Relaxed structures: Zn5S3Se2

A uniaxial stress strained Zn5S3Se2 along [1-100]. Positive strain is tensile. Indices refer to the conventional cell of the ordered crystal (R3m). The atoms and the rest of the lattice relaxed, so that the only stress is the imposed one.

Zn5S3Se2 (R3m), relaxed in LDA (VASP):
{"group": "R3m", "cell": {"a": 3.825, "c": 47.007}, "sites": [["S", "3a", 0, 0, 0.3147], ["S", "3a", 0, 0, 0.5191], ["S", "3a", 0, 0, 0.9167], ["Se", "3a", 0, 0, 0.048], ["Se", "3a", 0, 0, 0.7846], ["Zn", "3a", 0, 0, 0.2656], ["Zn", "3a", 0, 0, 0.4702], ["Zn", "3a", 0, 0, 0.7335], ["Zn", "3a", 0, 0, 0.8678], ["Zn", "3a", 0, 0, 0.9966]]}

Zn5S3Se2 (R3m), -2.4% uniaxial strain along [1-100], relaxed in LDA (VASP):
{"group": "Cm", "cell": {"a": 6.466, "b": 3.864, "c": 15.891, "beta": 97.95}, "sites": [["S", "2a", 0.084, 0, 0.2502], ["S", "2a", 0.1753, 0.5, 0.0564], ["S", "2a", 0.4905, 0, 0.4432], ["Se", "2a", 0.2172, 0, 0.6468], ["Se", "2a", 0.4483, 0.5, 0.8565], ["Zn", "2a", 0.0363, 0.5, 0.5889], ["Zn", "2a", 0.1366, 0, 0.3963], ["Zn", "2a", 0.2301, 0.5, 0.2029], ["Zn", "2a", 0.2677, 0, 0.7992], ["Zn", "2a", 0.4974, 0.5, 0.0097]]}

Zn5S3Se2 (R3m), -1.2% uniaxial strain along [1-100], relaxed in LDA (VASP):
{"group": "Cm", "cell": {"a": 6.545, "b": 3.844, "c": 15.858, "beta": 97.98}, "sites": [["S", "2a", 0.0146, 0.5, 0.557], ["S", "2a", 0.3199, 0, 0.9438], ["S", "2a", 0.4164, 0.5, 0.75], ["Se", "2a", 0.0495, 0, 0.1438], ["Se", "2a", 0.2834, 0.5, 0.3534], ["Zn", "2a", 0.2326, 0.5, 0.2006], ["Zn", "2a", 0.2677, 0, 0.7969], ["Zn", "2a", 0.3659, 0.5, 0.6035], ["Zn", "2a", 0.4667, 0, 0.4109], ["Zn", "2a", 0.5, 0.5, 0.9901]]}

Zn5S3Se2 (R3m), +1.2% uniaxial strain along [1-100], relaxed in LDA (VASP):
{"group": "Cm", "cell": {"a": 6.704, "b": 3.807, "c": 15.787, "beta": 98.07}, "sites": [["S", "2a", 0.0228, 0.5, 0.5574], ["S", "2a", 0.3106, 0, 0.9443], ["S", "2a", 0.4163, 0.5, 0.7504], ["Se", "2a", 0.0473, 0, 0.1442], ["Se", "2a", 0.2853, 0.5, 0.3539], ["Zn", "2a", 0.235, 0.5, 0.2001], ["Zn", "2a", 0.2628, 0, 0.7966], ["Zn", "2a", 0.3692, 0.5, 0.6031], ["Zn", "2a", 0.473, 0, 0.4104], ["Zn", "2a", 0.4943, 0.5, 0.9897]]}

Zn5S3Se2 (R3m), +2.4% uniaxial strain along [1-100], relaxed in LDA (VASP):
{"group": "Cm", "cell": {"a": 6.784, "b": 3.79, "c": 15.749, "beta": 98.12}, "sites": [["S", "2a", 0.027, 0.5, 0.5576], ["S", "2a", 0.3062, 0, 0.9445], ["S", "2a", 0.4167, 0.5, 0.7506], ["Se", "2a", 0.0456, 0, 0.1445], ["Se", "2a", 0.2861, 0.5, 0.3541], ["Zn", "2a", 0.2353, 0.5, 0.1998], ["Zn", "2a", 0.2612, 0, 0.7964], ["Zn", "2a", 0.3714, 0.5, 0.6029], ["Zn", "2a", 0.4757, 0, 0.4102], ["Zn", "2a", 0.4915, 0.5, 0.9895]]}

Zn5S3Se2 (R3m), +2.4% uniaxial strain along [1-100], other dimensions held, relaxed in LDA (VASP):
{"group": "Cm", "cell": {"a": 6.784, "b": 3.825, "c": 15.832, "beta": 98.21}, "sites": [["S", "2a", 0.0247, 0.5, 0.5575], ["S", "2a", 0.3087, 0, 0.9445], ["S", "2a", 0.4165, 0.5, 0.7505], ["Se", "2a", 0.0464, 0, 0.1446], ["Se", "2a", 0.2855, 0.5, 0.3541], ["Zn", "2a", 0.2349, 0.5, 0.1998], ["Zn", "2a", 0.2624, 0, 0.7964], ["Zn", "2a", 0.3705, 0.5, 0.6029], ["Zn", "2a", 0.474, 0, 0.4101], ["Zn", "2a", 0.4931, 0.5, 0.9896]]}
